PdPt3Te3Se5 (R3)

This crystal was derived from PdSe2 (Pbca) by replacing 75% of the Pd by Pt in an ordered pattern, then replacing 37.5% of the Se by Te in an ordered pattern.

Method
Our DFT code relaxed the cell in r2SCAN, with our DFT code's soft PAW datasets, plane waves to 500 eV, Gaussian smearing of 0.1 eV. A copy was also relaxed with PBEsol (VASP) and the machine-learned potential MACE-MPA-0.

Computing times, on virtual CPUs of a shared AMD EPYC server
Method | k-points | One run
r2SCAN (our DFT code) | 5×5×5 | 2.7 min on 1 CPU
PBEsol (VASP) | 5×5×5 | not given
SCAN (VASP) | 5×5×5 | not given
HSE06 (VASP) | 3×3×3 | not given
MACE-MPA-0 | n/a | under 1 s on 1 CPU
PBEsol+DMFT (w2dynamics) | 6×6×6 | not given
One run is the wall time to compute the 12-atom cell from scratch, at fixed geometry with those k-points, plus any analysis of its bands, orbitals and charges, which differs between methods. DMFT's k-points and times are for primitive cells, which can have fewer atoms, and one run covers its bands and all the iterations of its loop.

Structure
data_PdPt3Te3Se5
_symmetry_space_group_name_H-M 'R3'
_symmetry_Int_Tables_number 146
_cell_length_a 8.949
_cell_length_b 8.949
_cell_length_c 11.233
_cell_angle_alpha 90
_cell_angle_beta 90
_cell_angle_gamma 120
loop_
_atom_site_label
_atom_site_fract_x
_atom_site_fract_y
_atom_site_fract_z
Se1 0.4096 0.0789 0.2052
Te1 0.2507 0.2541 0.1284
Se2 0 0 0.3567
Se3 0 0 0.6384
Pt1 0.4974 0.0042 0.0038
Pd1 0 0 0.9927

Properties
Property | r2SCAN | PBEsol | MACE-MPA-0
Formation energy (eV/atom) | −0.250 | −0.278 | −0.275
Volume per atom (Å³) | 21.64 | 20.94 | 21.81
Bulk modulus (GPa) | 100 | 113 | 79
Shear modulus (GPa) | 28 | 32 | 28
Debye temperature from elasticity (K) | 208 | 222 | 208

It has no band gap in r2SCAN. Dynamical mean-field theory (PBEsol+DMFT in w2dynamics; U = 5.1 eV and J = 0.7 eV on Pd d; a static U of 3 eV on Se p and 2 eV on Te p) describes the paramagnet at 600 K. Such results depend on U and J, and some true Mott insulators stay metals. The paramagnet is a semimetal, or has a gap too narrow to survive at this temperature. It has no large unscreened d moment.

Stability
At 0 K, MACE-MPA-0 finds no imaginary vibration at the zone centre. Its r2SCAN energy of mixing from PdPt3Se8 and PdPt3Te8 in the R-3 structure is −8 meV/atom.